Relaxed structures: Ba3Sn2

A uniaxial stress strained Ba3Sn2 along [001]. Positive strain is tensile. The atoms and the rest of the lattice relaxed, so that the only stress is the imposed one.

Ba3Sn2 (P43212), -0.5% uniaxial strain along [001], relaxed in r2SCAN (VASP):
{"group": "P4_32_12", "cell": {"a": 6.676, "c": 17.969}, "sites": [["Ba", "4a", 0.1768, 0.8232, 0.75], ["Ba", "8b", 0.0841, 0.6605, 0.3641], ["Sn", "8b", 0.0854, 0.8278, 0.9524]]}

Ba3Sn2 (P43212), -0.5% uniaxial strain along [001], relaxed in LDA (GPAW):
{"group": "P4_32_12", "cell": {"a": 6.47, "c": 17.528}, "sites": [["Ba", "4a", 0.1737, 0.8263, 0.75], ["Ba", "8b", 0.0835, 0.6621, 0.3658], ["Sn", "8b", 0.0867, 0.8275, 0.9522]]}

Ba3Sn2 (P43212), -1% uniaxial strain along [001], relaxed in r2SCAN (VASP):
{"group": "P4_32_12", "cell": {"a": 6.685, "c": 17.878}, "sites": [["Ba", "4a", 0.1771, 0.8229, 0.75], ["Ba", "8b", 0.0843, 0.6607, 0.364], ["Sn", "8b", 0.0853, 0.8279, 0.9523]]}

Ba3Sn2 (P43212), -1% uniaxial strain along [001], relaxed in LDA (GPAW):
{"group": "P4_32_12", "cell": {"a": 6.479, "c": 17.44}, "sites": [["Ba", "4a", 0.1742, 0.8258, 0.75], ["Ba", "8b", 0.0837, 0.6624, 0.3656], ["Sn", "8b", 0.0865, 0.8274, 0.9521]]}

Ba3Sn2 (P43212), -1.5% uniaxial strain along [001], relaxed in r2SCAN (VASP):
{"group": "P4_32_12", "cell": {"a": 6.695, "c": 17.788}, "sites": [["Ba", "4a", 0.1776, 0.8224, 0.75], ["Ba", "8b", 0.0845, 0.6608, 0.3638], ["Sn", "8b", 0.0851, 0.828, 0.9522]]}

Ba3Sn2 (P43212), -1.5% uniaxial strain along [001], relaxed in LDA (GPAW):
{"group": "P4_32_12", "cell": {"a": 6.489, "c": 17.352}, "sites": [["Ba", "4a", 0.1747, 0.8253, 0.75], ["Ba", "8b", 0.0838, 0.6627, 0.3654], ["Sn", "8b", 0.0863, 0.8273, 0.952]]}

Ba3Sn2 (P43212), -1.5% uniaxial strain along [001], other dimensions held, relaxed in r2SCAN (VASP):
{"group": "P4_32_12", "cell": {"a": 6.666, "c": 17.788}, "sites": [["Ba", "4a", 0.1771, 0.8229, 0.75], ["Ba", "8b", 0.0843, 0.6612, 0.3641], ["Sn", "8b", 0.0852, 0.8276, 0.9522]]}

Ba3Sn2 (P43212), -1.5% uniaxial strain along [001], other dimensions held, relaxed in LDA (GPAW):
{"group": "P4_32_12", "cell": {"a": 6.461, "c": 17.352}, "sites": [["Ba", "4a", 0.1743, 0.8257, 0.75], ["Ba", "8b", 0.0837, 0.6629, 0.3656], ["Sn", "8b", 0.0865, 0.827, 0.952]]}
